Relaxed structures: LiYbO2

The outermost plane of Yb on both faces of a (001) film of LiYbO2 was replaced by Fe, Y or Er. The film has 12 atoms in its cell. They relaxed, at the in-plane lattice that an earlier step gave it.

A (001) film of LiYbO2, about 7 Å thick, relaxed in PBEsol (our DFT code) (doubtful):
12
Lattice="4.3581 0 0 0 4.3581 0 0 0 18.3881" pbc="T T F"
O 0 0 6.747
Yb 0 2.179 6.78
Li 2.179 0 6.986
O 2.179 2.179 6.972
O 0 2.179 8.965
Li 0 0 9.194
Yb 2.179 2.179 9.194
O 2.179 0 9.423
Li 0 2.179 11.402
O 2.179 2.179 11.416
O 0 0 11.641
Yb 2.179 0 11.609

A (001) film of LiYbO2, about 7 Å thick, relaxed in r2SCAN (VASP):
12
Lattice="4.3581 0 0 0 4.3581 0 0 0 18.3881" pbc="T T F"
O 0 0 6.573
Li 2.179 0 6.787
Yb 0 2.179 6.759
O 2.179 2.179 6.979
O 0 2.179 8.908
Li 0 0 9.194
Yb 2.179 2.179 9.194
O 2.179 0 9.48
O 2.179 2.179 11.409
Yb 2.179 0 11.629
Li 0 2.179 11.601
O 0 0 11.815

A (001) film of LiYbO2, about 7 Å thick, relaxed in rMS-RPBEl (VASP):
12
Lattice="4.3581 0 0 0 4.3581 0 0 0 18.3881" pbc="T T F"
O 0 0 6.343
Li 2.179 0 6.525
Yb 0 2.179 6.683
O 2.179 2.179 6.939
O 0 2.179 8.84
Li 0 0 9.194
Yb 2.179 2.179 9.194
O 2.179 0 9.548
O 2.179 2.179 11.449
Yb 2.179 0 11.705
Li 0 2.179 11.863
O 0 0 12.045

A (001) film of LiYbO2, about 7 Å thick, with Fe for the outermost Yb, spin-polarized, relaxed in PBEsol (our DFT code) (doubtful):
12
Lattice="4.3581 0 0 0 4.3581 0 0 0 17.8949" pbc="T T F"
Li 2.179 0 6.578
O 0 0 6.734
O 2.179 2.179 6.727
Fe 0 2.179 6.825
O 0 2.179 8.709
Li 0 0 8.947
Yb 2.179 2.179 8.947
O 2.179 0 9.186
Fe 2.179 0 11.07
O 0 0 11.161
O 2.179 2.179 11.168
Li 0 2.179 11.317

A (001) film of LiYbO2, about 7 Å thick, with Fe for the outermost Yb, spin-polarized, relaxed in r2SCAN (VASP):
12
Lattice="4.3581 0 0 0 4.3581 0 0 0 17.8949" pbc="T T F"
Li 2.179 0 6.542
O 0 0 6.678
O 2.179 2.179 6.743
Fe 0 2.179 6.781
O 0 2.179 8.692
Li 0 0 8.947
Yb 2.179 2.179 8.947
O 2.179 0 9.203
Fe 2.179 0 11.114
O 0 0 11.217
O 2.179 2.179 11.152
Li 0 2.179 11.353

A (001) film of LiYbO2, about 7 Å thick, with Fe for the outermost Yb, spin-polarized, relaxed in rMS-RPBEl (VASP):
12
Lattice="4.3581 0 0 0 4.3581 0 0 0 17.8949" pbc="T T F"
Li 2.179 0 6.488
O 0 0 6.607
Fe 0 2.179 6.748
O 2.179 2.179 6.721
O 0 2.179 8.68
Li 0 0 8.947
Yb 2.179 2.179 8.947
O 2.179 0 9.215
Fe 2.179 0 11.146
O 2.179 2.179 11.174
O 0 0 11.288
Li 0 2.179 11.407

A (001) film of LiYbO2, about 7 Å thick, with Y for the outermost Yb, relaxed in PBEsol (our DFT code) (doubtful):
12
Lattice="4.3581 0 0 0 4.3581 0 0 0 17.8949" pbc="T T F"
O 0 0 6.153
Y 0 2.179 6.428
Li 2.179 0 6.459
O 2.179 2.179 6.713
O 0 2.179 8.66
Li 0 0 8.947
Yb 2.179 2.179 8.947
O 2.179 0 9.235
O 2.179 2.179 11.181
Li 0 2.179 11.436
Y 2.179 0 11.467
O 0 0 11.741

A (001) film of LiYbO2, about 7 Å thick, with Y for the outermost Yb, relaxed in r2SCAN (VASP):
12
Lattice="4.3581 0 0 0 4.3581 0 0 0 17.8949" pbc="T T F"
O 0 0 6.091
Li 2.179 0 6.409
Y 0 2.179 6.4
O 2.179 2.179 6.723
O 0 2.179 8.65
Li 0 0 8.947
Yb 2.179 2.179 8.947
O 2.179 0 9.245
O 2.179 2.179 11.171
Y 2.179 0 11.495
Li 0 2.179 11.486
O 0 0 11.804

A (001) film of LiYbO2, about 7 Å thick, with Y for the outermost Yb, relaxed in rMS-RPBEl (VASP):
12
Lattice="4.3581 0 0 0 4.3581 0 0 0 17.8949" pbc="T T F"
O 0 0 5.955
Li 2.179 0 6.304
Y 0 2.179 6.348
O 2.179 2.179 6.7
O 0 2.179 8.612
Li 0 0 8.947
Yb 2.179 2.179 8.947
O 2.179 0 9.283
O 2.179 2.179 11.195
Y 2.179 0 11.547
Li 0 2.179 11.591
O 0 0 11.94

A (001) film of LiYbO2, about 7 Å thick, with Er for the outermost Yb, spin-polarized, relaxed in PBEsol (our DFT code) (doubtful):
12
Lattice="4.3581 0 0 0 4.3581 0 0 0 17.8949" pbc="T T F"
O 0 0 6.266
Li 2.179 0 6.51
Er 0 2.179 6.469
O 2.179 2.179 6.696
O 0 2.179 8.637
Li 0 0 8.947
Yb 2.179 2.179 8.947
O 2.179 0 9.258
O 2.179 2.179 11.198
Er 2.179 0 11.426
Li 0 2.179 11.385
O 0 0 11.629
